Relaxed structures: ZrTiN2

A uniaxial stress strained ZrTiN2 along [001]. Positive strain is tensile. The atoms and the rest of the lattice relaxed, so that the only stress is the imposed one.

ZrTiN2 (P4/mmm), -0.5% uniaxial strain along [001], relaxed in PBEsol (GPAW):
{"group": "P4/mmm", "cell": {"a": 3.118, "c": 4.373}, "sites": [["N", "1b", 0, 0, 0.5], ["N", "1c", 0.5, 0.5, 0], ["Ti", "1d", 0.5, 0.5, 0.5], ["Zr", "1a", 0, 0, 0]]}

ZrTiN2 (P4/mmm), -1% uniaxial strain along [001], relaxed in PBEsol (GPAW):
{"group": "P4/mmm", "cell": {"a": 3.12, "c": 4.351}, "sites": [["N", "1b", 0, 0, 0.5], ["N", "1c", 0.5, 0.5, 0], ["Ti", "1d", 0.5, 0.5, 0.5], ["Zr", "1a", 0, 0, 0]]}

ZrTiN2 (P4/mmm), -1.5% uniaxial strain along [001], relaxed in PBEsol (GPAW):
{"group": "P4/mmm", "cell": {"a": 3.123, "c": 4.329}, "sites": [["N", "1b", 0, 0, 0.5], ["N", "1c", 0.5, 0.5, 0], ["Ti", "1d", 0.5, 0.5, 0.5], ["Zr", "1a", 0, 0, 0]]}

ZrTiN2 (P4/mmm), -1.5% uniaxial strain along [001], other dimensions held, relaxed in PBEsol (GPAW):
{"group": "P4/mmm", "cell": {"a": 3.116, "c": 4.329}, "sites": [["N", "1b", 0, 0, 0.5], ["N", "1c", 0.5, 0.5, 0], ["Ti", "1d", 0.5, 0.5, 0.5], ["Zr", "1a", 0, 0, 0]]}
